Relaxed structures: MgIr2Si

One point defect at a time was put into MgIr2Si: Ir-on-Mg antisite; Mg-on-Si antisite; Si-on-Ir antisite. The perfect cell has 32 atoms. Its lattice was held, and the atoms relaxed.

MgIr2Si (Fm-3m), relaxed in r2SCAN (VASP):
{"group": "Fm-3m", "cell": {"a": 5.981}, "sites": [["Ir", "8c", 0.25, 0.25, 0.25], ["Mg", "4b", 0, 0, 0.5], ["Si", "4a", 0, 0, 0]]}

MgIr2Si (Fm-3m), relaxed in PBEsol (VASP):
{"group": "Fm-3m", "cell": {"a": 5.974}, "sites": [["Ir", "8c", 0.25, 0.25, 0.25], ["Mg", "4b", 0, 0, 0.5], ["Si", "4a", 0, 0, 0]]}

A neutral Ir-on-Mg antisite in MgIr2Si (Fm-3m), 32-atom cell, relaxed in r2SCAN (VASP):
{"group": "Fm-3m", "cell": {"a": 11.962}, "sites": [["Ir", "4b", 0, 0, 0.5], ["Ir", "32f", 0.1243, 0.1243, 0.1243], ["Ir", "32f", 0.126, 0.126, 0.374], ["Mg", "4a", 0, 0, 0], ["Mg", "24d", 0, 0.25, 0.25], ["Si", "8c", 0.25, 0.25, 0.25], ["Si", "24e", 0, 0, 0.2499]]}

A neutral Ir-on-Mg antisite in MgIr2Si (Fm-3m), 32-atom cell, relaxed in PBEsol (VASP):
{"group": "Fm-3m", "cell": {"a": 11.948}, "sites": [["Ir", "4b", 0, 0, 0.5], ["Ir", "32f", 0.1245, 0.1245, 0.1245], ["Ir", "32f", 0.1256, 0.1256, 0.3744], ["Mg", "4a", 0, 0, 0], ["Mg", "24d", 0, 0.25, 0.25], ["Si", "8c", 0.25, 0.25, 0.25], ["Si", "24e", 0, 0, 0.2499]]}

A neutral Mg-on-Si antisite in MgIr2Si (Fm-3m), 32-atom cell, relaxed in r2SCAN (VASP):
{"group": "Fm-3m", "cell": {"a": 11.962}, "sites": [["Ir", "32f", 0.124, 0.124, 0.376], ["Ir", "32f", 0.1287, 0.1287, 0.1287], ["Mg", "4a", 0, 0, 0], ["Mg", "8c", 0.25, 0.25, 0.25], ["Mg", "24e", 0, 0, 0.2471], ["Si", "4b", 0, 0, 0.5], ["Si", "24d", 0, 0.25, 0.25]]}

A neutral Mg-on-Si antisite in MgIr2Si (Fm-3m), 32-atom cell, relaxed in PBEsol (VASP):
{"group": "Fm-3m", "cell": {"a": 11.948}, "sites": [["Ir", "32f", 0.1239, 0.1239, 0.3761], ["Ir", "32f", 0.1288, 0.1288, 0.1288], ["Mg", "4a", 0, 0, 0], ["Mg", "8c", 0.25, 0.25, 0.25], ["Mg", "24e", 0, 0, 0.2469], ["Si", "4b", 0, 0, 0.5], ["Si", "24d", 0, 0.25, 0.25]]}

A neutral Si-on-Ir antisite in MgIr2Si (Fm-3m), 32-atom cell, relaxed in r2SCAN (VASP):
{"group": "F-43m", "cell": {"a": 11.962}, "sites": [["Ir", "4b", 0, 0, 0.5], ["Ir", "4c", 0.25, 0.25, 0.25], ["Ir", "4d", 0.25, 0.25, 0.75], ["Ir", "24f", 0, 0, 0.2502], ["Ir", "24g", 0.0004, 0.25, 0.75], ["Mg", "16e", 0.1244, 0.1244, 0.8756], ["Mg", "16e", 0.1246, 0.1246, 0.3754], ["Si", "4a", 0, 0, 0], ["Si", "16e", 0.124, 0.124, 0.624], ["Si", "16e", 0.127, 0.127, 0.127]]}

A neutral Si-on-Ir antisite in MgIr2Si (Fm-3m), 32-atom cell, relaxed in PBEsol (VASP):
{"group": "F-43m", "cell": {"a": 11.948}, "sites": [["Ir", "4b", 0, 0, 0.5], ["Ir", "4c", 0.25, 0.25, 0.25], ["Ir", "4d", 0.25, 0.25, 0.75], ["Ir", "24f", 0, 0, 0.2503], ["Ir", "24g", 0.0006, 0.25, 0.75], ["Mg", "16e", 0.1243, 0.1243, 0.8757], ["Mg", "16e", 0.1246, 0.1246, 0.3754], ["Si", "4a", 0, 0, 0], ["Si", "16e", 0.1241, 0.1241, 0.6241], ["Si", "16e", 0.1272, 0.1272, 0.1272]]}
